Computed properties of Mn2Fe3Pt2Pd (Pmm2)

This crystal was built from Mn2Fe3Pt2Ni (Pmm2; itself made from Fe3Pt by substitution) by replacing Ni by Pd.

How was it computed?
The geometry is from PBEsol (420 eV cutoff) under symmetry constraints. Values from the hybrid HSE06 and r2SCAN follow a separate relaxation.

Computing times, on virtual CPUs of a shared AMD EPYC server
Method | k-points | One run
PBEsol | 11×8×8 | 2.1 min on 2 CPUs
r2SCAN | 11×8×8 | 1.8 min on 2 CPUs
HSE06 | 9×7×7 | 1.9 min on 16 CPUs
HISS | 9×7×7 | 2 min on 16 CPUs
PBEsol+DMFT (w2dynamics) | 10×6×6 | not given
One run is the wall time to compute the 8-atom cell from scratch, at fixed geometry with those k-points, plus any analysis of its bands, orbitals and charges, which differs between methods. DMFT's k-points and times are for primitive cells, which can have fewer atoms, and one run covers its bands and all the iterations of its loop.

The formation energy's elemental references include antiferromagnetic fcc Mn. HSE06 tends to make a metal's bands too wide and its moments too large, so a GGA is often nearer to measurement. The density of states is a broadened average over interpolated bands, and can be 20% or more from the value at the Fermi level itself. Bulk Mn2Fe3Pt2Pd was computed with parallel spins. At its relaxed geometry under PBEsol, the lower of two antiparallel starts ends about 45 meV per magnetic atom lower, so the moment, gap and stability given are not the ground state's.

Where are the atoms?
The crystal is orthorhombic, Pmm2 (No. 25), with a = 3.345 Å, b = 5.634 Å, c = 5.668 Å. Its sites are Mn 2h (1/2, 0.246, 0.256); Fe 1a (0, 0, 0.511), 2h (1/2, 0.236, 0.739); Pd 1b (0, 1/2, 0.994); Pt 1a (0, 0, 0.002), 1b (0, 1/2, 0.504).

What does the calculation predict?
Property | Method and value
Formation energy (eV/atom) | PBEsol gives −0.038, HSE06 gives −0.466, r2SCAN gives −0.313
Spin moment per atom (μB) | PBEsol gives 2.07, HSE06 gives 2.45, r2SCAN gives 2.30
Volume per atom (Å³) | PBEsol gives 13.35, HSE06 gives 14.62, r2SCAN gives 14.07
Density of states at E_F (states/eV per atom) | PBEsol gives 0.90, HSE06 gives 0.30, r2SCAN gives 0.45

It has no band gap in PBEsol, and the states at the Fermi level are mainly Fe d and Mn d. It has none in HSE06 or HISS either. The machine-learned potential SevenNet-l3i5 has no result, as it relaxes the crystal to another structure. Dynamical mean-field theory (PBEsol+DMFT in w2dynamics; U = 6.6 eV and J = 0.82 eV on Fe d; U = 6 eV and J = 0.76 eV on Mn d; U = 5.1 eV and J = 0.7 eV on Pd d) describes the paramagnet at 600 K. Such results depend on U and J. The paramagnet is a bad metal, in which d electrons of Mn and Fe scatter too strongly to form quasiparticles, so it has no mass enhancement. It has unscreened d moments of up to 3.7 μB.

What is known of its stability?
At 0 K, PBEsol finds no imaginary vibration at the zone centre.